Relaxed structures: ZrCrN2

In ZrCrN2, every Cr atom was replaced by V, Ge, Ru or Hf. Each began in the structure of ZrCrN2, and the atoms and the lattice relaxed within its symmetry.

ZrRuN2 (P4/mmm), held on the lattice of ZrCrN2, spin-polarized, relaxed in PBEsol:
{"group": "P4/mmm", "cell": {"a": 3.11, "c": 4.355}, "sites": [["N", "1b", 0, 0, 0.5], ["N", "1c", 0.5, 0.5, 0], ["Ru", "1d", 0.5, 0.5, 0.5], ["Zr", "1a", 0, 0, 0]]}
